Relaxed structures: Mg2AgInS4

In Mg2AgInS4, a fraction x of the In atoms was replaced by Ga. Every composition used one cell of 16 atoms with 2 of these sites, and the atoms and the lattice relaxed.

Mg2AgInS4 (Fmm2), relaxed in HSE06 (VASP):
{"group": "Fmm2", "cell": {"a": 8.203, "b": 8.207, "c": 11.24}, "sites": [["Ag", "4a", 0, 0, 0], ["In", "4a", 0, 0, 0.5], ["Mg", "8b", 0.25, 0.25, 0.25], ["S", "8c", 0, 0.2418, 0.6303], ["S", "8d", 0.2418, 0, 0.3697]]}

Mg2AgInS4 (Fmm2), relaxed in PBEsol (VASP):
{"group": "Fmm2", "cell": {"a": 8.144, "b": 8.145, "c": 11.165}, "sites": [["Ag", "4a", 0, 0, 0], ["In", "4a", 0, 0, 0.5], ["Mg", "8b", 0.25, 0.25, 0.25], ["S", "8c", 0, 0.2461, 0.6286], ["S", "8d", 0.2461, 0, 0.3714]]}

Mg2AgInS4 (Fmm2), relaxed in r2SCAN (VASP):
{"group": "Fmm2", "cell": {"a": 8.19, "b": 8.19, "c": 11.227}, "sites": [["Ag", "4a", 0, 0, 0.9999], ["In", "4a", 0, 0, 0.5], ["Mg", "8b", 0.25, 0.25, 0.25], ["S", "8c", 0, 0.2431, 0.6303], ["S", "8d", 0.243, 0, 0.3697]]}

Mg2AgInS4 (Fmm2), relaxed in AM05 (SIESTA):
{"group": "Fmm2", "cell": {"a": 8.232, "b": 8.233, "c": 11.252}, "sites": [["Ag", "4a", 0, 0, 0.9999], ["In", "4a", 0, 0, 0.5001], ["Mg", "8b", 0.25, 0.25, 0.25], ["S", "8c", 0, 0.246, 0.6285], ["S", "8d", 0.2459, 0, 0.3715]]}

Mg4Ag2InGaS8 (Amm2), relaxed in PBEsol (VASP) (doubtful: two programs disagree under PBEsol):
{"group": "Amm2", "cell": {"a": 8.09, "b": 8.086, "c": 10.963}, "sites": [["Ag", "2a", 0, 0, 0.993], ["Ag", "2b", 0.5, 0, 0.5053], ["Ga", "2a", 0, 0, 0.5017], ["In", "2b", 0.5, 0, 0.9993], ["Mg", "8f", 0.2453, 0.2496, 0.2502], ["S", "4c", 0.2306, 0, 0.6235], ["S", "4c", 0.2518, 0, 0.1273], ["S", "4d", 0, 0.2306, 0.3802], ["S", "4e", 0.5, 0.247, 0.8689]]}

Mg4Ag2InGaS8 (Amm2), relaxed in r2SCAN (VASP) (doubtful: two programs disagree under PBEsol):
{"group": "Amm2", "cell": {"a": 8.151, "b": 8.145, "c": 10.973}, "sites": [["Ag", "2a", 0, 0, 0.9923], ["Ag", "2b", 0.5, 0, 0.5055], ["Ga", "2a", 0, 0, 0.5022], ["In", "2b", 0.5, 0, 0.999], ["Mg", "8f", 0.245, 0.249, 0.2503], ["S", "4c", 0.2275, 0, 0.6255], ["S", "4c", 0.2546, 0, 0.1286], ["S", "4d", 0, 0.2276, 0.379], ["S", "4e", 0.5, 0.2439, 0.8668]]}

Mg4Ag2InGaS8 (Amm2), relaxed in AM05 (SIESTA):
{"group": "Amm2", "cell": {"a": 8.183, "b": 8.178, "c": 11.036}, "sites": [["Ag", "2a", 0, 0, 0.9928], ["Ag", "2b", 0.5, 0, 0.5055], ["Ga", "2a", 0, 0, 0.5019], ["In", "2b", 0.5, 0, 0.9991], ["Mg", "8f", 0.2454, 0.2494, 0.2502], ["S", "4c", 0.2306, 0, 0.6238], ["S", "4c", 0.252, 0, 0.1269], ["S", "4d", 0, 0.2306, 0.3802], ["S", "4e", 0.5, 0.2469, 0.8691]]}

Mg2AgGaS4 (Fmm2), relaxed in HSE06 (VASP):
{"group": "Fmm2", "cell": {"a": 8.117, "b": 8.119, "c": 10.764}, "sites": [["Ag", "4a", 0, 0, 0], ["Ga", "4a", 0, 0, 0.5], ["Mg", "8b", 0.25, 0.25, 0.25], ["S", "8c", 0, 0.2282, 0.6241], ["S", "8d", 0.2281, 0, 0.3759]]}

Mg2AgGaS4 (Fmm2), relaxed in PBEsol (VASP):
{"group": "Fmm2", "cell": {"a": 8.033, "b": 8.033, "c": 10.764}, "sites": [["Ag", "4a", 0, 0, 0.9999], ["Ga", "4a", 0, 0, 0.5], ["Mg", "8b", 0.25, 0.25, 0.25], ["S", "8c", 0, 0.2319, 0.6222], ["S", "8d", 0.2319, 0, 0.3778]]}

Mg2AgGaS4 (Fmm2), relaxed in r2SCAN (VASP):
{"group": "Fmm2", "cell": {"a": 8.106, "b": 8.107, "c": 10.731}, "sites": [["Ag", "4a", 0, 0, 0.9995], ["Ga", "4a", 0, 0, 0.5004], ["Mg", "8b", 0.25, 0.25, 0.2501], ["S", "8c", 0, 0.229, 0.6239], ["S", "8d", 0.2286, 0, 0.3761]]}
